Relaxed structures: PtNiGa

In PtNiGa, a fraction x of the Ni atoms was replaced by Co. Every composition used one cell of 12 atoms with 4 of these sites, and the atoms and the lattice relaxed.

PtNiGa (P-1), relaxed in r2SCAN:
{"group": "P-1", "cell": {"a": 3.772, "b": 4.525, "c": 5.262, "alpha": 101.92, "beta": 90.03, "gamma": 114.62}, "sites": [["Ga", "2i", 0.3556, 0.7117, 0.6962], ["Ni", "1a", 0, 0, 0], ["Ni", "1b", 0, 0, 0.5], ["Pt", "2i", 0.325, 0.6498, 0.1968]]}

PtNiGa (P-1), relaxed in PBEsol:
{"group": "P-1", "cell": {"a": 3.747, "b": 4.515, "c": 5.251, "alpha": 102.28, "beta": 90.02, "gamma": 114.51}, "sites": [["Ga", "2i", 0.355, 0.7103, 0.6944], ["Ni", "1a", 0, 0, 0], ["Ni", "1b", 0, 0, 0.5], ["Pt", "2i", 0.3255, 0.6508, 0.1942]]}

Pt4CoNi3Ga4 (P-1), spin-polarized, relaxed in PBEsol:
{"group": "P-1", "cell": {"a": 4.532, "b": 6.133, "c": 6.452, "alpha": 67.15, "beta": 86.6, "gamma": 72.61}, "sites": [["Co", "1a", 0, 0, 0], ["Ga", "2i", 0.1866, 0.5239, 0.1701], ["Ga", "2i", 0.3134, 0.9746, 0.3324], ["Ni", "1h", 0.5, 0.5, 0.5], ["Ni", "2i", 0.2479, 0.7482, 0.7523], ["Pt", "2i", 0.1098, 0.2395, 0.5671], ["Pt", "2i", 0.3927, 0.2568, 0.9352]]}

Pt2CoNiGa2 (P-1), spin-polarized, relaxed in r2SCAN:
{"group": "P-1", "cell": {"a": 3.806, "b": 4.561, "c": 5.271, "alpha": 102.84, "beta": 90.06, "gamma": 114.62}, "sites": [["Co", "1a", 0, 0, 0], ["Ga", "2i", 0.3562, 0.7127, 0.6939], ["Ni", "1b", 0, 0, 0.5], ["Pt", "2i", 0.3224, 0.6449, 0.1964]]}

Pt2CoNiGa2 (P-1), spin-polarized, relaxed in PBEsol:
{"group": "P-1", "cell": {"a": 3.728, "b": 4.548, "c": 5.26, "alpha": 103.34, "beta": 90.01, "gamma": 114.18}, "sites": [["Co", "1a", 0, 0, 0], ["Ga", "2i", 0.3556, 0.7113, 0.6921], ["Ni", "1b", 0, 0, 0.5], ["Pt", "2i", 0.3251, 0.6502, 0.1904]]}

Pt4Co3NiGa4 (P-1), spin-polarized, relaxed in PBEsol:
{"group": "P-1", "cell": {"a": 4.518, "b": 6.129, "c": 6.454, "alpha": 67.2, "beta": 86.38, "gamma": 72.83}, "sites": [["Co", "1d", 0.5, 0, 0], ["Co", "2i", 0.2519, 0.2492, 0.247], ["Ga", "2i", 0.0643, 0.7292, 0.081], ["Ga", "2i", 0.4374, 0.7738, 0.417], ["Ni", "1g", 0, 0.5, 0.5], ["Pt", "2i", 0.1424, 0.0085, 0.6806], ["Pt", "2i", 0.356, 0.4939, 0.8163]]}

PtCoGa (P-1), spin-polarized, relaxed in r2SCAN:
{"group": "P-1", "cell": {"a": 3.911, "b": 4.568, "c": 5.169, "alpha": 80.45, "beta": 89.95, "gamma": 64.66}, "sites": [["Co", "1a", 0, 0, 0], ["Co", "1b", 0, 0, 0.5], ["Ga", "2i", 0.365, 0.2699, 0.7091], ["Pt", "2i", 0.3166, 0.367, 0.2043]]}

PtCoGa (P-1), spin-polarized, relaxed in PBEsol:
{"group": "P-1", "cell": {"a": 3.781, "b": 4.497, "c": 5.223, "alpha": 101.86, "beta": 90.01, "gamma": 114.85}, "sites": [["Co", "1a", 0, 0, 0], ["Co", "1b", 0, 0, 0.5], ["Ga", "2i", 0.3536, 0.7072, 0.6893], ["Pt", "2i", 0.3253, 0.6505, 0.1887]]}
